Relaxed structures: MgS2

In MgS2, every S atom was replaced by Se or Te. Each began in the structure of MgS2, and the atoms and the lattice relaxed within its symmetry.

MgS2 (P63/mmc), relaxed in r2SCAN (VASP):
{"group": "P6_3/mmc", "cell": {"a": 3.93, "c": 9.143}, "sites": [["Mg", "2a", 0, 0, 0], ["S", "4f", "1/3", "2/3", 0.6361]]}

MgS2 (P63/mmc), relaxed in PBEsol (VASP):
{"group": "P6_3/mmc", "cell": {"a": 3.927, "c": 9.09}, "sites": [["Mg", "2a", 0, 0, 0], ["S", "4f", "1/3", "2/3", 0.635]]}

MgS2 (P63/mmc), relaxed in PBEsol+D3(BJ) (GPAW):
{"group": "P6_3/mmc", "cell": {"a": 3.877, "c": 9.045}, "sites": [["Mg", "2a", 0, 0, 0], ["S", "4f", "1/3", "2/3", 0.6347]]}

MgS2 (P63/mmc), relaxed in rSCAN (VASP):
{"group": "P6_3/mmc", "cell": {"a": 3.925, "c": 9.126}, "sites": [["Mg", "2a", 0, 0, 0], ["S", "4f", "1/3", "2/3", 0.636]]}

MgS2 (P63/mmc), relaxed in LDA (CP2K):
{"group": "P6_3/mmc", "cell": {"a": 3.929, "c": 9.022}, "sites": [["Mg", "2a", 0, 0, 0], ["S", "4f", "1/3", "2/3", 0.6345]]}

MgSe2 (P63/mmc), relaxed in r2SCAN (VASP):
{"group": "P6_3/mmc", "cell": {"a": 4.167, "c": 9.858}, "sites": [["Mg", "2a", 0, 0, 0], ["Se", "4f", "1/3", "2/3", 0.6292]]}

MgSe2 (P63/mmc), relaxed in PBEsol (VASP):
{"group": "P6_3/mmc", "cell": {"a": 4.162, "c": 9.805}, "sites": [["Mg", "2a", 0, 0, 0], ["Se", "4f", "1/3", "2/3", 0.6279]]}

MgSe2 (P63/mmc), relaxed in rSCAN (VASP):
{"group": "P6_3/mmc", "cell": {"a": 4.165, "c": 9.849}, "sites": [["Mg", "2a", 0, 0, 0], ["Se", "4f", "1/3", "2/3", 0.629]]}

MgSe2 (P63/mmc), relaxed in LDA (CP2K):
{"group": "P6_3/mmc", "cell": {"a": 4.161, "c": 9.761}, "sites": [["Mg", "2a", 0, 0, 0], ["Se", "4f", "1/3", "2/3", 0.6273]]}

MgTe2 (P63/mmc), unstable to distortion according to a learned potential, relaxed in r2SCAN (VASP):
{"group": "P6_3/mmc", "cell": {"a": 4.533, "c": 11.113}, "sites": [["Mg", "2a", 0, 0, 0], ["Te", "4f", "1/3", "2/3", 0.6248]]}

MgTe2 (P63/mmc), unstable to distortion according to a learned potential, relaxed in PBEsol (VASP):
{"group": "P6_3/mmc", "cell": {"a": 4.506, "c": 11.032}, "sites": [["Mg", "2a", 0, 0, 0], ["Te", "4f", "1/3", "2/3", 0.6237]]}

MgTe2 (P63/mmc), unstable to distortion according to a learned potential, relaxed in PBEsol+D3(BJ) (GPAW):
{"group": "P6_3/mmc", "cell": {"a": 4.414, "c": 10.948}, "sites": [["Mg", "2a", 0, 0, 0], ["Te", "4f", "1/3", "2/3", 0.6243]]}

MgTe2 (P63/mmc), unstable to distortion according to a learned potential, relaxed in rSCAN (VASP):
{"group": "P6_3/mmc", "cell": {"a": 4.535, "c": 11.109}, "sites": [["Mg", "2a", 0, 0, 0], ["Te", "4f", "1/3", "2/3", 0.6247]]}

MgTe2 (P63/mmc), unstable to distortion according to a learned potential, relaxed in LDA (CP2K):
{"group": "P6_3/mmc", "cell": {"a": 4.506, "c": 11.046}, "sites": [["Mg", "2a", 0, 0, 0], ["Te", "4f", "1/3", "2/3", 0.6234]]}
